Relaxed structures: TiNi2Si6

One point defect at a time was put into TiNi2Si6: Si vacancy (next to 1 Ni, 3 Si and 3 Ti); Ni vacancy. The perfect cell has 36 atoms. Its lattice was held, and the atoms relaxed.

A neutral Si vacancy (next to 1 Ni, 3 Si and 3 Ti) in TiNi2Si6 (P-3m1), 36-atom cell, relaxed in r2SCAN:
{"group": "P3m1", "cell": {"a": 7.396, "c": 10.696}, "sites": [["Ni", "1b", "1/3", "2/3", 0.8451], ["Ni", "1c", "2/3", "1/3", 0.1457], ["Ni", "3d", 0.1676, 0.3353, 0.1486], ["Ni", "3d", 0.3339, 0.1669, 0.854], ["Si", "1a", 0, 0, 0.2434], ["Si", "1a", 0, 0, 0.7593], ["Si", "1b", "1/3", "2/3", 0.065], ["Si", "1c", "2/3", "1/3", 0.3617], ["Si", "1c", "2/3", "1/3", 0.9292], ["Si", "3d", 0.0072, 0.5036, 0.7573], ["Si", "3d", 0.1681, 0.3363, 0.9297], ["Si", "3d", 0.1693, 0.3386, 0.3635], ["Si", "3d", 0.3325, 0.1663, 0.0687], ["Si", "3d", 0.3343, 0.1671, 0.6413], ["Si", "3d", 0.5011, 0.0022, 0.242], ["Ti", "1a", 0, 0, 0.5005], ["Ti", "3d", 0.5069, 0.0138, 0.4994]]}

A neutral Si vacancy (next to 1 Ni, 3 Si and 3 Ti) in TiNi2Si6 (P-3m1), 36-atom cell, relaxed in PBEsol:
{"group": "P3m1", "cell": {"a": 7.373, "c": 10.684}, "sites": [["Ni", "1a", 0, 0, 0.8452], ["Ni", "1b", "1/3", "2/3", 0.1465], ["Ni", "3d", 0.0007, 0.5004, 0.8532], ["Ni", "3d", 0.3314, 0.1657, 0.1491], ["Si", "1a", 0, 0, 0.0655], ["Si", "1b", "1/3", "2/3", 0.3641], ["Si", "1b", "1/3", "2/3", 0.9289], ["Si", "1c", "2/3", "1/3", 0.2441], ["Si", "1c", "2/3", "1/3", 0.7584], ["Si", "3d", 0.0014, 0.5007, 0.6395], ["Si", "3d", 0.1625, 0.3249, 0.7556], ["Si", "3d", 0.1679, 0.3357, 0.2433], ["Si", "3d", 0.3287, 0.1644, 0.3648], ["Si", "3d", 0.3307, 0.1653, 0.9295], ["Si", "3d", 0.5003, 0.0007, 0.0686], ["Ti", "1c", "2/3", "1/3", 0.5007], ["Ti", "3d", 0.1722, 0.3445, 0.4999]]}

A neutral Ni vacancy in TiNi2Si6 (P-3m1), 36-atom cell, relaxed in r2SCAN:
{"group": "P3m1", "cell": {"a": 7.396, "c": 10.696}, "sites": [["Ni", "1b", "1/3", "2/3", 0.1508], ["Ni", "3d", 0.0006, 0.5003, 0.8511], ["Ni", "3d", 0.3305, 0.1652, 0.1482], ["Si", "1a", 0, 0, 0.0423], ["Si", "1a", 0, 0, 0.6638], ["Si", "1b", "1/3", "2/3", 0.3649], ["Si", "1b", "1/3", "2/3", 0.9368], ["Si", "1c", "2/3", "1/3", 0.2446], ["Si", "1c", "2/3", "1/3", 0.7524], ["Si", "3d", 0.003, 0.5015, 0.6363], ["Si", "3d", 0.1671, 0.3343, 0.245], ["Si", "3d", 0.1681, 0.3361, 0.7564], ["Si", "3d", 0.3272, 0.1636, 0.9309], ["Si", "3d", 0.332, 0.166, 0.3609], ["Si", "3d", 0.5014, 0.0028, 0.0683], ["Ti", "1c", "2/3", "1/3", 0.4995], ["Ti", "3d", 0.1628, 0.3256, 0.5008]]}

A neutral Ni vacancy in TiNi2Si6 (P-3m1), 36-atom cell, relaxed in PBEsol:
{"group": "P3m1", "cell": {"a": 7.373, "c": 10.684}, "sites": [["Ni", "1b", "1/3", "2/3", 0.1517], ["Ni", "3d", 0.0005, 0.5002, 0.8507], ["Ni", "3d", 0.33, 0.165, 0.1482], ["Si", "1a", 0, 0, 0.0463], ["Si", "1a", 0, 0, 0.6608], ["Si", "1b", "1/3", "2/3", 0.3672], ["Si", "1b", "1/3", "2/3", 0.9365], ["Si", "1c", "2/3", "1/3", 0.2439], ["Si", "1c", "2/3", "1/3", 0.752], ["Si", "3d", 0.0036, 0.5018, 0.6347], ["Si", "3d", 0.1671, 0.3342, 0.2455], ["Si", "3d", 0.1675, 0.3349, 0.7572], ["Si", "3d", 0.3237, 0.1619, 0.9288], ["Si", "3d", 0.3325, 0.1662, 0.3623], ["Si", "3d", 0.5016, 0.0031, 0.0683], ["Ti", "1c", "2/3", "1/3", 0.4993], ["Ti", "3d", 0.1619, 0.3237, 0.5014]]}
